Relaxed structures: SiC

Biaxial strain was applied to SiC in the (11-20) plane. Positive strain is tensile. The atoms and the rest of the lattice relaxed, so that the only stress is the imposed one.

SiC (P3m1), +0.75% biaxial strain in the (11-20) plane, relaxed in r2SCAN (VASP):
{"group": "Cm", "cell": {"a": 5.37, "b": 3.071, "c": 48.197, "beta": 90.0}, "sites": [["C", "2a", 0.0001, 0, 0.329], ["C", "2a", 0.0005, 0, 0.4343], ["C", "2a", 0.0015, 0, 0.6447], ["C", "2a", 0.1649, 0.5, 0.5394], ["C", "2a", 0.1658, 0.5, 0.75], ["C", "2a", 0.1662, 0.5, 0.8553], ["C", "2a", 0.1666, 0.5, 0.9606], ["C", "2a", 0.167, 0.5, 0.0659], ["C", "2a", 0.1674, 0.5, 0.1712], ["C", "2a", 0.1684, 0.5, 0.3815], ["C", "2a", 0.3317, 0, 0.2762], ["C", "2a", 0.3327, 0, 0.4869], ["C", "2a", 0.3332, 0, 0.5922], ["C", "2a", 0.3336, 0, 0.6974], ["C", "2a", 0.3345, 0, 0.9078], ["C", "2a", 0.3353, 0, 0.1184], ["C", "2a", 0.4979, 0.5, 0.8025], ["C", "2a", 0.4987, 0.5, 0.0131], ["C", "2a", 0.4996, 0.5, 0.2237], ["Si", "2a", 0.0001, 0, 0.4737], ["Si", "2a", 0.0009, 0, 0.3684], ["Si", "2a", 0.001, 0, 0.6842], ["Si", "2a", 0.1654, 0.5, 0.7894], ["Si", "2a", 0.1658, 0.5, 0.5789], ["Si", "2a", 0.1662, 0.5, 0], ["Si", "2a", 0.167, 0.5, 0.2106], ["Si", "2a", 0.167, 0.5, 0.8947], ["Si", "2a", 0.1678, 0.5, 0.1053], ["Si", "2a", 0.1679, 0.5, 0.4211], ["Si", "2a", 0.3323, 0, 0.5263], ["Si", "2a", 0.3326, 0, 0.3158], ["Si", "2a", 0.3332, 0, 0.7369], ["Si", "2a", 0.334, 0, 0.9474], ["Si", "2a", 0.334, 0, 0.6316], ["Si", "2a", 0.3348, 0, 0.1579], ["Si", "2a", 0.4988, 0.5, 0.8421], ["Si", "2a", 0.4992, 0.5, 0.2631], ["Si", "2a", 0.4996, 0.5, 0.0526]]}

SiC (P3m1), +0.75% biaxial strain in the (11-20) plane, relaxed in PBEsol (VASP):
{"group": "Cm", "cell": {"a": 5.375, "b": 3.073, "c": 48.233, "beta": 90.0}, "sites": [["C", "2a", 0, 0, 0.329], ["C", "2a", 0.0005, 0, 0.4343], ["C", "2a", 0.0017, 0, 0.6447], ["C", "2a", 0.1647, 0.5, 0.5394], ["C", "2a", 0.1658, 0.5, 0.75], ["C", "2a", 0.1663, 0.5, 0.8553], ["C", "2a", 0.1666, 0.5, 0.9606], ["C", "2a", 0.167, 0.5, 0.0659], ["C", "2a", 0.1674, 0.5, 0.1711], ["C", "2a", 0.1685, 0.5, 0.3815], ["C", "2a", 0.3315, 0, 0.2762], ["C", "2a", 0.3326, 0, 0.4869], ["C", "2a", 0.3333, 0, 0.5922], ["C", "2a", 0.3337, 0, 0.6974], ["C", "2a", 0.3347, 0, 0.9078], ["C", "2a", 0.3355, 0, 0.1184], ["C", "2a", 0.4978, 0.5, 0.8025], ["C", "2a", 0.4986, 0.5, 0.0131], ["C", "2a", 0.4995, 0.5, 0.2237], ["Si", "2a", 0.0001, 0, 0.4737], ["Si", "2a", 0.0009, 0, 0.3684], ["Si", "2a", 0.0012, 0, 0.6842], ["Si", "2a", 0.1653, 0.5, 0.7894], ["Si", "2a", 0.1657, 0.5, 0.5789], ["Si", "2a", 0.1661, 0.5, 0], ["Si", "2a", 0.167, 0.5, 0.2106], ["Si", "2a", 0.1671, 0.5, 0.8947], ["Si", "2a", 0.1679, 0.5, 0.1053], ["Si", "2a", 0.168, 0.5, 0.4211], ["Si", "2a", 0.3323, 0, 0.5263], ["Si", "2a", 0.3325, 0, 0.3158], ["Si", "2a", 0.3333, 0, 0.7369], ["Si", "2a", 0.3341, 0, 0.9473], ["Si", "2a", 0.3341, 0, 0.6316], ["Si", "2a", 0.3349, 0, 0.1579], ["Si", "2a", 0.4987, 0.5, 0.8421], ["Si", "2a", 0.4991, 0.5, 0.2631], ["Si", "2a", 0.4995, 0.5, 0.0526]]}

SiC (P3m1), +1.5% biaxial strain in the (11-20) plane, relaxed in r2SCAN (VASP):
{"group": "Cm", "cell": {"a": 5.41, "b": 3.065, "c": 48.555, "beta": 90.0}, "sites": [["C", "2a", 0.0002, 0, 0.329], ["C", "2a", 0.001, 0, 0.4343], ["C", "2a", 0.0028, 0, 0.6447], ["C", "2a", 0.1633, 0.5, 0.5394], ["C", "2a", 0.165, 0.5, 0.75], ["C", "2a", 0.1659, 0.5, 0.8553], ["C", "2a", 0.1666, 0.5, 0.9606], ["C", "2a", 0.1674, 0.5, 0.0659], ["C", "2a", 0.1681, 0.5, 0.1712], ["C", "2a", 0.1699, 0.5, 0.3815], ["C", "2a", 0.3304, 0, 0.2763], ["C", "2a", 0.3321, 0, 0.4869], ["C", "2a", 0.3331, 0, 0.5922], ["C", "2a", 0.3338, 0, 0.6975], ["C", "2a", 0.3356, 0, 0.9078], ["C", "2a", 0.3371, 0, 0.1184], ["C", "2a", 0.4961, 0.5, 0.8025], ["C", "2a", 0.4976, 0.5, 0.0131], ["C", "2a", 0.4993, 0.5, 0.2237], ["Si", "2a", 0.0001, 0, 0.4737], ["Si", "2a", 0.0017, 0, 0.3684], ["Si", "2a", 0.0018, 0, 0.6842], ["Si", "2a", 0.1642, 0.5, 0.7894], ["Si", "2a", 0.1649, 0.5, 0.5789], ["Si", "2a", 0.1657, 0.5, 0], ["Si", "2a", 0.1673, 0.5, 0.2106], ["Si", "2a", 0.1674, 0.5, 0.8947], ["Si", "2a", 0.1689, 0.5, 0.1053], ["Si", "2a", 0.169, 0.5, 0.4211], ["Si", "2a", 0.3313, 0, 0.5263], ["Si", "2a", 0.3321, 0, 0.3158], ["Si", "2a", 0.333, 0, 0.7368], ["Si", "2a", 0.3346, 0, 0.9473], ["Si", "2a", 0.3346, 0, 0.6316], ["Si", "2a", 0.3361, 0, 0.1579], ["Si", "2a", 0.4977, 0.5, 0.8421], ["Si", "2a", 0.4985, 0.5, 0.2631], ["Si", "2a", 0.4993, 0.5, 0.0526]]}

SiC (P3m1), +1.5% biaxial strain in the (11-20) plane, relaxed in PBEsol (VASP):
{"group": "Cm", "cell": {"a": 5.415, "b": 3.066, "c": 48.592, "beta": 90.0}, "sites": [["C", "2a", 0.0001, 0, 0.329], ["C", "2a", 0.001, 0, 0.4343], ["C", "2a", 0.0032, 0, 0.6447], ["C", "2a", 0.163, 0.5, 0.5394], ["C", "2a", 0.165, 0.5, 0.75], ["C", "2a", 0.1659, 0.5, 0.8553], ["C", "2a", 0.1665, 0.5, 0.9606], ["C", "2a", 0.1674, 0.5, 0.0659], ["C", "2a", 0.168, 0.5, 0.1712], ["C", "2a", 0.1701, 0.5, 0.3815], ["C", "2a", 0.3299, 0, 0.2763], ["C", "2a", 0.332, 0, 0.4869], ["C", "2a", 0.3332, 0, 0.5922], ["C", "2a", 0.334, 0, 0.6975], ["C", "2a", 0.3358, 0, 0.9078], ["C", "2a", 0.3373, 0, 0.1184], ["C", "2a", 0.4959, 0.5, 0.8025], ["C", "2a", 0.4974, 0.5, 0.0131], ["C", "2a", 0.499, 0.5, 0.2237], ["Si", "2a", 0.0002, 0, 0.4737], ["Si", "2a", 0.0017, 0, 0.3684], ["Si", "2a", 0.0022, 0, 0.6842], ["Si", "2a", 0.1642, 0.5, 0.7894], ["Si", "2a", 0.1648, 0.5, 0.5789], ["Si", "2a", 0.1657, 0.5, 0], ["Si", "2a", 0.1672, 0.5, 0.2105], ["Si", "2a", 0.1674, 0.5, 0.8947], ["Si", "2a", 0.1689, 0.5, 0.1053], ["Si", "2a", 0.1692, 0.5, 0.421], ["Si", "2a", 0.3313, 0, 0.5263], ["Si", "2a", 0.3317, 0, 0.3158], ["Si", "2a", 0.3332, 0, 0.7368], ["Si", "2a", 0.3348, 0, 0.9473], ["Si", "2a", 0.3348, 0, 0.6315], ["Si", "2a", 0.3363, 0, 0.1579], ["Si", "2a", 0.4976, 0.5, 0.842], ["Si", "2a", 0.4982, 0.5, 0.2631], ["Si", "2a", 0.499, 0.5, 0.0526]]}

SiC (P3m1), +2.25% biaxial strain in the (11-20) plane, relaxed in r2SCAN (VASP):
{"group": "Cm", "cell": {"a": 5.45, "b": 3.06, "c": 48.914, "beta": 90.0}, "sites": [["C", "2a", 0.0003, 0, 0.329], ["C", "2a", 0.0013, 0, 0.4343], ["C", "2a", 0.004, 0, 0.6447], ["C", "2a", 0.1619, 0.5, 0.5394], ["C", "2a", 0.1643, 0.5, 0.75], ["C", "2a", 0.1656, 0.5, 0.8553], ["C", "2a", 0.1665, 0.5, 0.9606], ["C", "2a", 0.1677, 0.5, 0.0659], ["C", "2a", 0.1686, 0.5, 0.1712], ["C", "2a", 0.1712, 0.5, 0.3816], ["C", "2a", 0.3292, 0, 0.2763], ["C", "2a", 0.3316, 0, 0.4869], ["C", "2a", 0.333, 0, 0.5922], ["C", "2a", 0.334, 0, 0.6975], ["C", "2a", 0.3365, 0, 0.9078], ["C", "2a", 0.3386, 0, 0.1184], ["C", "2a", 0.4946, 0.5, 0.8025], ["C", "2a", 0.4967, 0.5, 0.0131], ["C", "2a", 0.4989, 0.5, 0.2237], ["Si", "2a", 0.0002, 0, 0.4737], ["Si", "2a", 0.0024, 0, 0.3684], ["Si", "2a", 0.0026, 0, 0.6842], ["Si", "2a", 0.1632, 0.5, 0.7894], ["Si", "2a", 0.1643, 0.5, 0.5789], ["Si", "2a", 0.1653, 0.5, 0], ["Si", "2a", 0.1675, 0.5, 0.2105], ["Si", "2a", 0.1677, 0.5, 0.8947], ["Si", "2a", 0.1698, 0.5, 0.1052], ["Si", "2a", 0.1698, 0.5, 0.421], ["Si", "2a", 0.3306, 0, 0.5262], ["Si", "2a", 0.3316, 0, 0.3158], ["Si", "2a", 0.3328, 0, 0.7368], ["Si", "2a", 0.335, 0, 0.9473], ["Si", "2a", 0.3351, 0, 0.6315], ["Si", "2a", 0.3372, 0, 0.1579], ["Si", "2a", 0.4969, 0.5, 0.842], ["Si", "2a", 0.4978, 0.5, 0.2631], ["Si", "2a", 0.499, 0.5, 0.0526]]}

SiC (P3m1), +2.25% biaxial strain in the (11-20) plane, relaxed in PBEsol (VASP):
{"group": "Cm", "cell": {"a": 5.455, "b": 3.06, "c": 48.951, "beta": 90.0}, "sites": [["C", "2a", 0.0002, 0, 0.3291], ["C", "2a", 0.0013, 0, 0.4343], ["C", "2a", 0.0045, 0, 0.6447], ["C", "2a", 0.1616, 0.5, 0.5394], ["C", "2a", 0.1643, 0.5, 0.75], ["C", "2a", 0.1657, 0.5, 0.8553], ["C", "2a", 0.1665, 0.5, 0.9606], ["C", "2a", 0.1677, 0.5, 0.0659], ["C", "2a", 0.1685, 0.5, 0.1712], ["C", "2a", 0.1715, 0.5, 0.3816], ["C", "2a", 0.3286, 0, 0.2763], ["C", "2a", 0.3315, 0, 0.4869], ["C", "2a", 0.3332, 0, 0.5922], ["C", "2a", 0.3343, 0, 0.6975], ["C", "2a", 0.3368, 0, 0.9079], ["C", "2a", 0.3388, 0, 0.1184], ["C", "2a", 0.4943, 0.5, 0.8026], ["C", "2a", 0.4963, 0.5, 0.0131], ["C", "2a", 0.4986, 0.5, 0.2237], ["Si", "2a", 0.0003, 0, 0.4737], ["Si", "2a", 0.0024, 0, 0.3684], ["Si", "2a", 0.0031, 0, 0.6842], ["Si", "2a", 0.1632, 0.5, 0.7894], ["Si", "2a", 0.1642, 0.5, 0.5789], ["Si", "2a", 0.1653, 0.5, 0], ["Si", "2a", 0.1674, 0.5, 0.2105], ["Si", "2a", 0.1678, 0.5, 0.8947], ["Si", "2a", 0.1697, 0.5, 0.1052], ["Si", "2a", 0.1701, 0.5, 0.421], ["Si", "2a", 0.3305, 0, 0.5262], ["Si", "2a", 0.3311, 0, 0.3157], ["Si", "2a", 0.3332, 0, 0.7368], ["Si", "2a", 0.3353, 0, 0.9473], ["Si", "2a", 0.3354, 0, 0.6315], ["Si", "2a", 0.3374, 0, 0.1579], ["Si", "2a", 0.4967, 0.5, 0.842], ["Si", "2a", 0.4975, 0.5, 0.2631], ["Si", "2a", 0.4987, 0.5, 0.0526]]}

SiC (P3m1), +2.25% biaxial strain in the (11-20) plane, other dimensions held, relaxed in r2SCAN (VASP):
{"group": "Cm", "cell": {"a": 5.45, "b": 3.077, "c": 48.914, "beta": 90.0}, "sites": [["C", "2a", 0.0002, 0, 0.329], ["C", "2a", 0.0011, 0, 0.4343], ["C", "2a", 0.0032, 0, 0.6447], ["C", "2a", 0.1629, 0.5, 0.5394], ["C", "2a", 0.1649, 0.5, 0.75], ["C", "2a", 0.1659, 0.5, 0.8553], ["C", "2a", 0.1666, 0.5, 0.9606], ["C", "2a", 0.1675, 0.5, 0.0659], ["C", "2a", 0.1682, 0.5, 0.1712], ["C", "2a", 0.1703, 0.5, 0.3815], ["C", "2a", 0.33, 0, 0.2763], ["C", "2a", 0.332, 0, 0.4869], ["C", "2a", 0.3332, 0, 0.5922], ["C", "2a", 0.334, 0, 0.6975], ["C", "2a", 0.3359, 0, 0.9078], ["C", "2a", 0.3375, 0, 0.1184], ["C", "2a", 0.4957, 0.5, 0.8025], ["C", "2a", 0.4973, 0.5, 0.0131], ["C", "2a", 0.499, 0.5, 0.2237], ["Si", "2a", 0.0001, 0, 0.4737], ["Si", "2a", 0.0019, 0, 0.3684], ["Si", "2a", 0.0021, 0, 0.6842], ["Si", "2a", 0.1639, 0.5, 0.7894], ["Si", "2a", 0.1649, 0.5, 0.5789], ["Si", "2a", 0.1656, 0.5, 0], ["Si", "2a", 0.1672, 0.5, 0.2106], ["Si", "2a", 0.1675, 0.5, 0.8947], ["Si", "2a", 0.1691, 0.5, 0.1053], ["Si", "2a", 0.1692, 0.5, 0.4211], ["Si", "2a", 0.3311, 0, 0.5263], ["Si", "2a", 0.3319, 0, 0.3158], ["Si", "2a", 0.333, 0, 0.7368], ["Si", "2a", 0.3347, 0, 0.9473], ["Si", "2a", 0.3349, 0, 0.6315], ["Si", "2a", 0.3363, 0, 0.1579], ["Si", "2a", 0.4976, 0.5, 0.8421], ["Si", "2a", 0.4982, 0.5, 0.2631], ["Si", "2a", 0.4992, 0.5, 0.0526]]}

SiC (P3m1), +2.25% biaxial strain in the (11-20) plane, other dimensions held, relaxed in PBEsol (VASP):
{"group": "Cm", "cell": {"a": 5.455, "b": 3.08, "c": 48.951, "beta": 90.0}, "sites": [["C", "2a", 0.0001, 0, 0.329], ["C", "2a", 0.001, 0, 0.4343], ["C", "2a", 0.0034, 0, 0.6447], ["C", "2a", 0.1629, 0.5, 0.5394], ["C", "2a", 0.165, 0.5, 0.75], ["C", "2a", 0.166, 0.5, 0.8553], ["C", "2a", 0.1665, 0.5, 0.9606], ["C", "2a", 0.1674, 0.5, 0.0659], ["C", "2a", 0.1681, 0.5, 0.1712], ["C", "2a", 0.1703, 0.5, 0.3815], ["C", "2a", 0.3298, 0, 0.2763], ["C", "2a", 0.332, 0, 0.4869], ["C", "2a", 0.3332, 0, 0.5922], ["C", "2a", 0.3341, 0, 0.6975], ["C", "2a", 0.336, 0, 0.9078], ["C", "2a", 0.3374, 0, 0.1184], ["C", "2a", 0.4957, 0.5, 0.8025], ["C", "2a", 0.4972, 0.5, 0.0131], ["C", "2a", 0.4989, 0.5, 0.2237], ["Si", "2a", 0.0002, 0, 0.4737], ["Si", "2a", 0.0018, 0, 0.3684], ["Si", "2a", 0.0024, 0, 0.6842], ["Si", "2a", 0.1641, 0.5, 0.7894], ["Si", "2a", 0.1648, 0.5, 0.5789], ["Si", "2a", 0.1656, 0.5, 0], ["Si", "2a", 0.1672, 0.5, 0.2105], ["Si", "2a", 0.1675, 0.5, 0.8947], ["Si", "2a", 0.1689, 0.5, 0.1053], ["Si", "2a", 0.1693, 0.5, 0.421], ["Si", "2a", 0.3312, 0, 0.5263], ["Si", "2a", 0.3316, 0, 0.3158], ["Si", "2a", 0.3332, 0, 0.7368], ["Si", "2a", 0.3348, 0, 0.9473], ["Si", "2a", 0.3349, 0, 0.6315], ["Si", "2a", 0.3363, 0, 0.1579], ["Si", "2a", 0.4975, 0.5, 0.8421], ["Si", "2a", 0.4981, 0.5, 0.2631], ["Si", "2a", 0.4989, 0.5, 0.0526]]}
